Monoclinic MgCd3OTe3 from first principles

MgCd3OTe3 was derived from MgZn3STe3 (Pm; itself made from ZnTe by substitution) by replacing Zn by Cd, then replacing S by O.

How was it computed?
Our DFT code relaxed the cell in r2SCAN, with our DFT code's soft PAW datasets, plane waves to 500 eV, Gaussian smearing of 0.02 eV. A copy was also relaxed with PBEsol (our DFT code) and the machine-learned potential MACE-MPA-0.

Computing times, on virtual CPUs of a shared AMD EPYC server
Method | k-points | One run
r2SCAN (our DFT code) | 3×6×3 | 64 s on 1 CPU
PBEsol (our DFT code) | 3×6×3 | 38 s on 1 CPU
LAK (VASP) | 3×6×3 | not given
HSE06 (our DFT code) | 2×4×2 | 90 s on 1 CPU
MACE-MPA-0 | n/a | under 1 s on 1 CPU
One run is the wall time to compute the 8-atom cell from scratch, at fixed geometry with those k-points, plus any analysis of its bands, orbitals and charges, which differs between methods. Semilocal runs correct the energies, forces and stresses of HSE06 (our DFT code) for a coarse k-mesh, and a single run's time leaves them out.

A machine-learned potential finds that this structure, once disturbed, distorts and gains at least 40 meV per atom.

Where are the atoms?
Monoclinic, Pm (No. 6), with a = 7.328 Å, b = 4.406 Å, c = 7.419 Å, β = 105.8°
Mg 1b (0.663, 1/2, 0.719)
O 1b (0.384, 1/2, 0.633)
Cd 1a (0.271, 0, 0.726), 1b (0.279, 1/2, 0.322), 1a (0.768, 0, 0.246)
Te 1a (0.377, 0, 0.128), 1a (0.864, 0, 0.631), 1b (0.893, 1/2, 0.096)

Mg has 1 O at 1.96 and 3 Te at 2.83 to 2.85 Å.

What is known of its stability?
At 0 K, r2SCAN finds it unstable, with imaginary vibration at the zone centre (down to 84i cm⁻¹).

What does the calculation predict?
Property | r2SCAN | PBEsol | MACE-MPA-0
Formation energy (eV/atom) | −0.743 | −0.576 | −0.706
Volume per atom (Å³) | 28.81 | 27.81 | 29.73
Highest TO phonon at Γ (cm⁻¹) | 496 | 496 | 483

It has no band gap in r2SCAN. Local-orbital PBEsol in the program CP2K has no result, as its relaxation didn't settle in 14 steps. TASK in the program GPAW has no result, as it didn't converge within the allowed steps.